Relaxed structures: InLiO

Hydrostatic pressure was applied to InLiO. The atoms and the lattice relaxed at each pressure.

InLiO (P4/mmm), at 2.5 GPa, relaxed in PBEsol (VASP):
{"group": "P4/mmm", "cell": {"a": 2.944, "c": 4.436}, "sites": [["In", "1d", 0.5, 0.5, 0.5], ["Li", "1a", 0, 0, 0], ["O", "1c", 0.5, 0.5, 0]]}

InLiO (P4/mmm), at 5 GPa, relaxed in PBEsol (VASP):
{"group": "P4/mmm", "cell": {"a": 2.911, "c": 4.413}, "sites": [["In", "1d", 0.5, 0.5, 0.5], ["Li", "1a", 0, 0, 0], ["O", "1c", 0.5, 0.5, 0]]}

InLiO (P4/mmm), at 7.5 GPa, relaxed in PBEsol (VASP):
{"group": "P4/mmm", "cell": {"a": 2.882, "c": 4.393}, "sites": [["In", "1d", 0.5, 0.5, 0.5], ["Li", "1a", 0, 0, 0], ["O", "1c", 0.5, 0.5, 0]]}

InLiO (P4/mmm), at 10 GPa, relaxed in PBEsol (VASP):
{"group": "P4/mmm", "cell": {"a": 2.857, "c": 4.374}, "sites": [["In", "1d", 0.5, 0.5, 0.5], ["Li", "1a", 0, 0, 0], ["O", "1c", 0.5, 0.5, 0]]}
